Relaxed structures: Ba3LaAs2

In Ba3LaAs2, one As atom in 10 was replaced by Ag, Cd or Pb. All runs used one cell of 30 atoms, in which the atoms and the lattice relaxed.

Ba3LaAs2 (C2/m), relaxed in PBEsol:
{"group": "C2/m", "cell": {"a": 6.791, "b": 17.438, "c": 4.657, "beta": 133.27}, "sites": [["As", "4g", 0, 0.1264, 0], ["Ba", "2d", 0, 0.5, 0.5], ["Ba", "4g", 0, 0.3162, 0], ["La", "2c", 0, 0, 0.5]]}

Ag substituting for As in Ba3LaAs2 (C2/m), 1 in 10, relaxed in PBEsol:
30
Lattice="4.9891 9.3613 0 9.9858 -4.6848 0 2.4984 -7.0231 -8.6972" pbc="T T T"
La 12.492 -9.341 -8.6
La 7.46 -4.758 -8.609
La 12.482 -4.686 -8.631
La 12.471 -0.03 -8.6
La 7.518 0.071 -8.609
As 7.455 -7.045 -6.506
As 12.422 -7.007 -6.488
As 12.542 -2.365 -6.488
As 7.489 -2.343 -6.539
As 7.523 2.358 -6.506
Ba 5.003 -4.676 -5.503
Ba 9.97 -4.699 -5.496
Ba 5.008 0.013 -5.496
Ba 9.975 -0.01 -5.503
Ba 14.976 -0.005 -5.525
Ba 12.381 -2.368 -3.209
Ba 2.596 -2.319 -3.209
Ba 7.489 -2.343 -3.195
Ba 7.557 2.283 -3.206
Ba 12.41 2.391 -3.206
As 9.979 -4.644 -2.207
As 4.999 -0.043 -2.207
As 9.938 -0.005 -2.196
Ag 4.991 4.68 -2.199
As 10.029 4.68 -2.196
Ba 2.496 -0.001 -0.132
Ba 7.439 0.014 -0.072
Ba 12.528 4.661 -0.072
Ba 12.357 0.022 -0.028
Ba 7.61 4.653 -0.028

Cd substituting for As in Ba3LaAs2 (C2/m), 1 in 10, relaxed in PBEsol:
30
Lattice="4.9965 9.3829 0 9.9908 -4.6903 0 2.4972 -7.0366 -8.7527" pbc="T T T"
La 12.537 -9.338 -8.62
La 7.448 -4.733 -8.606
La 12.489 -4.69 -8.65
La 7.539 0.043 -8.606
La 12.44 -0.042 -8.62
As 7.445 -7.067 -6.551
As 7.542 2.377 -6.551
As 12.44 -7.001 -6.542
As 12.537 -2.38 -6.542
As 7.493 -2.345 -6.518
Ba 14.987 0.001 -5.64
Ba 4.993 -4.677 -5.521
Ba 9.978 -4.703 -5.524
Ba 5.008 0.013 -5.524
Ba 9.993 -0.013 -5.521
Ba 12.392 -2.381 -3.245
Ba 2.595 -2.309 -3.245
Ba 7.493 -2.345 -3.17
Ba 7.565 2.274 -3.239
Ba 12.418 2.419 -3.239
Cd 4.996 4.692 -2.271
As 9.984 -4.64 -2.207
As 5.003 -0.049 -2.207
As 9.945 -0.007 -2.195
As 10.038 4.7 -2.195
Ba 2.498 0 -0.156
Ba 7.436 0.025 -0.101
Ba 12.404 0.034 -0.093
Ba 7.579 4.66 -0.093
Ba 12.546 4.668 -0.101

Pb substituting for As in Ba3LaAs2 (C2/m), 1 in 10, relaxed in PBEsol:
30
Lattice="4.9873 9.381 0 9.9782 -4.6925 0 2.4955 -7.0368 -8.7877" pbc="T T T"
La 12.539 -9.369 -8.678
La 12.473 -4.693 -8.671
La 12.406 -0.017 -8.678
La 7.444 -4.717 -8.614
La 7.523 0.023 -8.614
As 7.453 -7.065 -6.577
As 12.445 -7.019 -6.574
As 12.5 -2.367 -6.574
As 7.514 2.372 -6.577
As 7.483 -2.347 -6.532
Ba 14.966 -0.002 -5.702
Ba 4.978 -4.682 -5.531
Ba 9.972 -4.713 -5.536
Ba 4.995 0.02 -5.536
Ba 9.989 -0.012 -5.531
Ba 12.408 -2.378 -3.251
Ba 2.559 -2.316 -3.251
Ba 7.483 -2.347 -3.192
Ba 7.535 2.292 -3.248
Ba 12.419 2.396 -3.248
Pb 4.988 4.69 -2.318
As 9.972 -4.662 -2.206
As 4.995 -0.032 -2.206
As 9.955 -0.009 -2.207
As 9.999 4.697 -2.207
Ba 2.494 0 -0.141
Ba 7.459 0.015 -0.125
Ba 12.403 0.035 -0.081
Ba 7.551 4.652 -0.081
Ba 12.495 4.673 -0.125
